Crystal record: Nb2W3Cr4 (P-3m1)

This crystal was modelled from Nb2W3Mo4 (P-3m1) by replacing Mo by Cr.

Method
The DFT code relaxed the cell in r2SCAN, with the DFT code's soft PAW datasets, plane waves to 500 eV, Gaussian smearing of 0.1 eV. A copy was also relaxed with the hybrid HSE12s.

Computing times, on virtual CPUs of a shared Intel Xeon server
Method | k-points | One run
r2SCAN | 8×8×4 | 2.4 min on 1 CPU
HSE12s | 8×8×4 | 93 s on 12 CPUs
One run is the wall time to compute the 9-atom cell from scratch, at fixed geometry with those k-points, plus any analysis of its bands, orbitals and charges, which differs between methods.

The properties listed below are for a state with no moment on Cr. HSE12s tends to make a metal's bands too wide and its moments too large, so a GGA is often nearer to measurement. HSE12s is a refit of the screened hybrid HSE06, with more exact exchange of half the range. The density of states is a broadened average over interpolated bands, and can be 20% or more from the value at the Fermi level itself.

Structure
The crystal is trigonal (P-3m1). Its primitive cell in JSON:
{"lattice_angstrom": [[-2.1584, 3.7385, 0.0], [-2.1584, -3.7385, 0.0], [0.0, 0.0, 8.0151]], "species": ["Nb", "Nb", "Cr", "Cr", "Cr", "Cr", "W", "W", "W"], "fractional": [[0.3333, 0.6667, 0.2154], [0.6667, 0.3333, 0.7846], [0.0, 0.0, 0.3388], [0.0, 0.0, 0.6612], [0.3333, 0.6667, 0.8882], [0.6667, 0.3333, 0.1118], [0.0, 0.0, 0.0], [0.3333, 0.6667, 0.5639], [0.6667, 0.3333, 0.4361]]}

Properties
Property | Method and value
Formation energy (eV/atom) | r2SCAN gives 0.135
Volume per atom (Å³) | r2SCAN gives 14.37, HSE12s gives 14.22
Density of states at E_F (states/eV per atom) | r2SCAN gives 0.38, HSE12s gives 0.25
Highest phonon at Γ (cm⁻¹) | r2SCAN gives 301

It has no band gap in r2SCAN. It has none in HSE12s either. With 11×11×5 k-points in place of 8×8×4, r2SCAN gives a density of states at E_F of 0.44 states/eV per atom. The machine-learned potential SevenNet-0 disagrees on the formation energy, giving −0.102 eV/atom.

Stability
At 0 K, r2SCAN finds no imaginary vibration at the zone centre. In r2SCAN it is unstable against its elements.